Relaxed structures: NbS2

Biaxial strain was applied to NbS2 in the (0001) plane. Positive strain is tensile. The atoms and the rest of the lattice relaxed, so that the only stress is the imposed one.

NbS2 (R3m), -1% biaxial strain in the (0001) plane, relaxed in r2SCAN+D3(BJ) (our DFT code):
{"group": "R3m", "cell": {"a": 3.299, "c": 18.232}, "sites": [["Nb", "3a", 0, 0, 0.0001], ["S", "3a", 0, 0, 0.5808], ["S", "3a", 0, 0, 0.7523]]}

NbS2 (R3m), -1% biaxial strain in the (0001) plane, relaxed in rVV10 (our DFT code):
{"group": "R3m", "cell": {"a": 3.339, "c": 18.356}, "sites": [["Nb", "3a", 0, 0, 0.0001], ["S", "3a", 0, 0, 0.5801], ["S", "3a", 0, 0, 0.753]]}

NbS2 (R3m), -1% biaxial strain in the (0001) plane, relaxed in HSE06+D3(BJ) (our DFT code):
{"group": "R3m", "cell": {"a": 3.245, "c": 17.535}, "sites": [["Nb", "3a", 0, 0, 0.0001], ["S", "3a", 0, 0, 0.5776], ["S", "3a", 0, 0, 0.7555]]}

NbS2 (R3m), -1% biaxial strain in the (0001) plane, relaxed in optB88-vdW (CP2K):
{"group": "R3m", "cell": {"a": 3.325, "c": 18.372}, "sites": [["Nb", "3a", 0, 0, 0.9999], ["S", "3a", 0, 0, 0.2471], ["S", "3a", 0, 0, 0.4198]]}

NbS2 (R3m), -0.5% biaxial strain in the (0001) plane, relaxed in r2SCAN+D3(BJ) (our DFT code):
{"group": "R3m", "cell": {"a": 3.315, "c": 18.209}, "sites": [["Nb", "3a", 0, 0, 0.0001], ["S", "3a", 0, 0, 0.581], ["S", "3a", 0, 0, 0.7521]]}

NbS2 (R3m), -0.5% biaxial strain in the (0001) plane, relaxed in rVV10 (our DFT code):
{"group": "R3m", "cell": {"a": 3.356, "c": 18.32}, "sites": [["Nb", "3a", 0, 0, 0.0001], ["S", "3a", 0, 0, 0.5803], ["S", "3a", 0, 0, 0.7528]]}

NbS2 (R3m), -0.5% biaxial strain in the (0001) plane, relaxed in HSE06+D3(BJ) (our DFT code):
{"group": "R3m", "cell": {"a": 3.261, "c": 17.519}, "sites": [["Nb", "3a", 0, 0, 0.9999], ["S", "3a", 0, 0, 0.2448], ["S", "3a", 0, 0, 0.4222]]}

NbS2 (R3m), -0.5% biaxial strain in the (0001) plane, relaxed in optB88-vdW (CP2K):
{"group": "R3m", "cell": {"a": 3.342, "c": 18.335}, "sites": [["Nb", "3a", 0, 0, 0.0001], ["S", "3a", 0, 0, 0.5803], ["S", "3a", 0, 0, 0.7528]]}

NbS2 (R3m), +0.5% biaxial strain in the (0001) plane, relaxed in r2SCAN+D3(BJ) (our DFT code):
{"group": "R3m", "cell": {"a": 3.349, "c": 18.158}, "sites": [["Nb", "3a", 0, 0, 0.9999], ["S", "3a", 0, 0, 0.2482], ["S", "3a", 0, 0, 0.4187]]}

NbS2 (R3m), +0.5% biaxial strain in the (0001) plane, relaxed in rVV10 (our DFT code):
{"group": "R3m", "cell": {"a": 3.39, "c": 18.235}, "sites": [["Nb", "3a", 0, 0, 0.0001], ["S", "3a", 0, 0, 0.5804], ["S", "3a", 0, 0, 0.7527]]}

NbS2 (R3m), +0.5% biaxial strain in the (0001) plane, relaxed in HSE06+D3(BJ) (our DFT code):
{"group": "R3m", "cell": {"a": 3.294, "c": 17.479}, "sites": [["Nb", "3a", 0, 0, 0.0001], ["S", "3a", 0, 0, 0.5782], ["S", "3a", 0, 0, 0.7548]]}

NbS2 (R3m), +0.5% biaxial strain in the (0001) plane, relaxed in optB88-vdW (CP2K):
{"group": "R3m", "cell": {"a": 3.375, "c": 18.253}, "sites": [["Nb", "3a", 0, 0, 0.0001], ["S", "3a", 0, 0, 0.5805], ["S", "3a", 0, 0, 0.7526]]}

NbS2 (R3m), +1% biaxial strain in the (0001) plane, relaxed in r2SCAN+D3(BJ) (our DFT code):
{"group": "R3m", "cell": {"a": 3.365, "c": 18.13}, "sites": [["Nb", "3a", 0, 0, 0.0001], ["S", "3a", 0, 0, 0.5815], ["S", "3a", 0, 0, 0.7517]]}

NbS2 (R3m), +1% biaxial strain in the (0001) plane, relaxed in rVV10 (our DFT code):
{"group": "R3m", "cell": {"a": 3.407, "c": 18.191}, "sites": [["Nb", "3a", 0, 0, 0.9999], ["S", "3a", 0, 0, 0.2474], ["S", "3a", 0, 0, 0.4195]]}

NbS2 (R3m), +1% biaxial strain in the (0001) plane, relaxed in HSE06+D3(BJ) (our DFT code):
{"group": "R3m", "cell": {"a": 3.311, "c": 17.455}, "sites": [["Nb", "3a", 0, 0, 0.9999], ["S", "3a", 0, 0, 0.2454], ["S", "3a", 0, 0, 0.4216]]}

NbS2 (R3m), +1% biaxial strain in the (0001) plane, relaxed in optB88-vdW (CP2K):
{"group": "R3m", "cell": {"a": 3.392, "c": 18.209}, "sites": [["Nb", "3a", 0, 0, 0.0001], ["S", "3a", 0, 0, 0.5806], ["S", "3a", 0, 0, 0.7525]]}

NbS2 (R3m), +1% biaxial strain in the (0001) plane, other dimensions held, relaxed in r2SCAN+D3(BJ) (our DFT code):
{"group": "R3m", "cell": {"a": 3.365, "c": 18.184}, "sites": [["Nb", "3a", 0, 0, 0.0001], ["S", "3a", 0, 0, 0.5817], ["S", "3a", 0, 0, 0.7514]]}

NbS2 (R3m), +1% biaxial strain in the (0001) plane, other dimensions held, relaxed in rVV10 (our DFT code):
{"group": "R3m", "cell": {"a": 3.407, "c": 18.279}, "sites": [["Nb", "3a", 0, 0, 0.9999], ["S", "3a", 0, 0, 0.2478], ["S", "3a", 0, 0, 0.4191]]}

NbS2 (R3m), +1% biaxial strain in the (0001) plane, other dimensions held, relaxed in HSE06+D3(BJ) (our DFT code):
{"group": "R3m", "cell": {"a": 3.311, "c": 17.505}, "sites": [["Nb", "3a", 0, 0, 0.9999], ["S", "3a", 0, 0, 0.2456], ["S", "3a", 0, 0, 0.4214]]}

NbS2 (R3m), +1% biaxial strain in the (0001) plane, other dimensions held, relaxed in optB88-vdW (CP2K):
{"group": "R3m", "cell": {"a": 3.392, "c": 18.295}, "sites": [["Nb", "3a", 0, 0, 0.0001], ["S", "3a", 0, 0, 0.5809], ["S", "3a", 0, 0, 0.7522]]}
